Relaxed structures: Zr2PtGe

The outermost plane of Pt on both faces of a (010) film of Zr2PtGe was replaced by Pd, Ag or Au. The film has 16 atoms in its cell. They relaxed, at the in-plane lattice that an earlier step gave it.

A (010) film of Zr2PtGe, about 8 Å thick (on the ordered crystal's own axes), relaxed in PBEsol:
16
Lattice="7.5975 -0.0001 0 -1.9187 5.0895 0 0 0 18.8665" pbc="T T F"
Ge 4.61 1.88 6.351
Zr 0.016 1.585 6.639
Pt -0.152 4.516 6.609
Zr 2.775 4.002 6.752
Pt 5.835 0.697 8.339
Zr 5.684 3.694 8.407
Zr 2.815 1.031 8.473
Ge 1.043 3.136 8.586
Ge 4.636 1.953 10.28
Zr 2.863 4.059 10.394
Zr -0.005 1.396 10.46
Pt -0.156 4.393 10.527
Zr 2.904 1.088 12.115
Zr 5.663 3.504 12.227
Pt 5.831 0.574 12.257
Ge 1.069 3.209 12.515

A (010) film of Zr2PtGe, about 8 Å thick (on the ordered crystal's own axes), with Pd for the outermost Pt, relaxed in PBEsol:
16
Lattice="7.5975 -0.0001 0 -1.9187 5.0895 0 0 0 19.1649" pbc="T T F"
Ge 4.623 1.875 6.508
Pd -0.145 4.502 6.727
Zr -0.02 1.581 6.832
Zr 2.813 3.994 6.908
Pt 5.821 0.68 8.505
Zr 2.817 1.052 8.623
Zr 5.68 3.679 8.59
Ge 1.035 3.167 8.707
Ge 4.644 1.922 10.458
Zr 2.862 4.037 10.542
Zr -0.001 1.41 10.575
Pt -0.142 4.409 10.66
Zr 2.866 1.096 12.257
Zr 5.699 3.508 12.333
Pd 5.824 0.588 12.438
Ge 1.056 3.214 12.657

A (010) film of Zr2PtGe, about 8 Å thick (on the ordered crystal's own axes), with Ag for the outermost Pt, relaxed in PBEsol:
16
Lattice="7.5975 -0.0001 0 -1.9187 5.0895 0 0 0 19.1649" pbc="T T F"
Ge 4.607 1.822 6.507
Ag -0.114 4.618 6.485
Zr -0.137 1.649 6.873
Zr 2.881 3.949 6.894
Pt 5.76 0.667 8.537
Zr 5.658 3.67 8.644
Zr 2.811 1.107 8.657
Ge 1.022 3.207 8.66
Zr 0.021 1.419 10.52
Ge 4.657 1.882 10.505
Zr 2.868 3.983 10.508
Pt -0.081 4.422 10.628
Zr 2.798 1.14 12.271
Zr 5.816 3.441 12.292
Ag 5.793 0.471 12.68
Ge 1.072 3.267 12.658

A (010) film of Zr2PtGe, about 8 Å thick (on the ordered crystal's own axes), with Au for the outermost Pt, relaxed in PBEsol:
16
Lattice="7.5975 -0.0001 0 -1.9187 5.0895 0 0 0 19.1649" pbc="T T F"
Ge 4.641 1.875 6.511
Au -0.185 4.571 6.626
Zr -0.059 1.616 6.806
Zr 2.834 3.983 6.907
Pt 5.812 0.692 8.524
Zr 2.832 1.089 8.642
Zr 5.641 3.682 8.623
Ge 1.032 3.173 8.684
Zr 0.038 1.407 10.542
Ge 4.646 1.916 10.481
Zr 2.847 4 10.523
Pt -0.133 4.397 10.641
Zr 2.844 1.107 12.258
Zr 5.738 3.473 12.359
Au 5.864 0.518 12.539
Ge 1.038 3.214 12.654
